Relaxed structures: BiSbSTe2

A second layer was laid on a sheet of BiSbSTe2, in different stackings. The atoms and the in-plane lattice relaxed, and the threefold axis kept the layers from sliding.

A sheet of BiSbSTe2, relaxed in r2SCAN+D3(BJ) (VASP):
5
Lattice="4.1879 0 0 -2.094 3.6268 0 0 0 20.2161" pbc="T T F"
Te 2.094 1.209 6.499
Bi 0 2.418 8.322
Te 0 0 10.475
Sb 2.094 1.209 12.497
S 0 2.418 13.717

A sheet of BiSbSTe2, relaxed in PBE+D3(BJ) (GPAW):
5
Lattice="4.1623 0 0 -2.0812 3.6047 0 0 0 20.2161" pbc="T T F"
Te 2.081 1.202 6.485
Bi 0 2.403 8.33
Te 0 0 10.475
Sb 2.081 1.202 12.49
S 0 2.403 13.731

A sheet of BiSbSTe2, two layers, parallel, Te over S, relaxed in r2SCAN+D3(BJ) (VASP):
10
Lattice="4.1849 0 0 -2.0925 3.6242 0 0 0 31.2012" pbc="T T F"
Te 0 2.416 6.488
Bi 0 0 8.311
Te 2.092 1.208 10.467
Sb 0 2.416 12.487
S 0 0 13.708
Te 0 0 17.493
Bi 2.092 1.208 19.319
Te 0 2.416 21.472
Sb 0 0 23.495
S 2.092 1.208 24.716

A sheet of BiSbSTe2, two layers, parallel, Te over S, relaxed in PBE+D3(BJ) (GPAW):
10
Lattice="4.1585 0 0 -2.0792 3.6013 0 0 0 31.2012" pbc="T T F"
Te 0 2.401 6.559
Bi 0 0 8.405
Te 2.079 1.2 10.554
Sb 0 2.401 12.565
S 0 0 13.811
Te 0 0 17.392
Bi 2.079 1.2 19.242
Te 0 2.401 21.385
Sb 0 0 23.401
S 2.079 1.2 24.644

A sheet of BiSbSTe2, two layers, parallel, Te over Sb, relaxed in r2SCAN+D3(BJ) (VASP):
10
Lattice="4.1916 0 0 -2.0958 3.63 0 0 0 30.5012" pbc="T T F"
Te 0 2.42 6.522
Bi 0 0 8.343
Te 2.096 1.21 10.495
Sb 0 2.42 12.508
S 0 0 13.722
Te 0 2.42 16.777
Bi 0 0 18.595
Te 2.096 1.21 20.746
Sb 0 2.42 22.766
S 0 0 23.984

A sheet of BiSbSTe2, two layers, parallel, Te over Sb, relaxed in PBE+D3(BJ) (GPAW):
10
Lattice="4.1677 0 0 -2.0839 3.6093 0 0 0 30.5012" pbc="T T F"
Te 0 2.406 6.604
Bi 0 0 8.446
Te 2.084 1.203 10.589
Sb 0 2.406 12.59
S 0 0 13.823
Te 0 2.406 16.674
Bi 0 0 18.513
Te 2.084 1.203 20.653
Sb 0 2.406 22.665
S 0 0 23.902

A sheet of BiSbSTe2, two layers, parallel, Te over Te, relaxed in r2SCAN+D3(BJ) (VASP):
10
Lattice="4.1952 0 0 -2.0976 3.6332 0 0 0 30.5012" pbc="T T F"
Te 0 2.422 6.632
Bi 0 0 8.45
Te 2.098 1.211 10.601
Sb 0 2.422 12.61
S 0 0 13.835
Te 2.098 1.211 16.671
Bi 0 2.422 18.49
Te 0 0 20.638
Sb 2.098 1.211 22.658
S 0 2.422 23.872

A sheet of BiSbSTe2, two layers, parallel, Te over Te, relaxed in PBE+D3(BJ) (GPAW):
10
Lattice="4.1749 0 0 -2.0874 3.6155 0 0 0 30.5012" pbc="T T F"
Te 0 2.41 6.778
Bi 0 0 8.615
Te 2.087 1.205 10.756
Sb 0 2.41 12.749
S 0 0 14.005
Te 2.087 1.205 16.506
Bi 0 2.41 18.344
Te 0 0 20.483
Sb 2.087 1.205 22.496
S 0 2.41 23.727

A sheet of BiSbSTe2, two layers, turned 180°, Te over Te, relaxed in r2SCAN+D3(BJ) (VASP):
10
Lattice="4.1908 0 0 -2.0954 3.6293 0 0 0 30.5012" pbc="T T F"
Te 0 2.42 6.579
Bi 0 0 8.399
Te 2.095 1.21 10.553
Sb 0 2.42 12.566
S 0 0 13.79
Te 2.095 1.21 16.715
Bi 0 0 18.535
Te 0 2.42 20.687
Sb 2.095 1.21 22.708
S 0 0 23.927

A sheet of BiSbSTe2, two layers, turned 180°, Te over Te, relaxed in PBE+D3(BJ) (GPAW):
10
Lattice="4.1659 0 0 -2.0829 3.6078 0 0 0 30.5012" pbc="T T F"
Te 0 2.405 6.682
Bi 0 0 8.525
Te 2.083 1.203 10.67
Sb 0 2.405 12.671
S 0 0 13.923
Te 2.083 1.203 16.585
Bi 0 0 18.428
Te 0 2.405 20.569
Sb 2.083 1.203 22.583
S 0 0 23.821
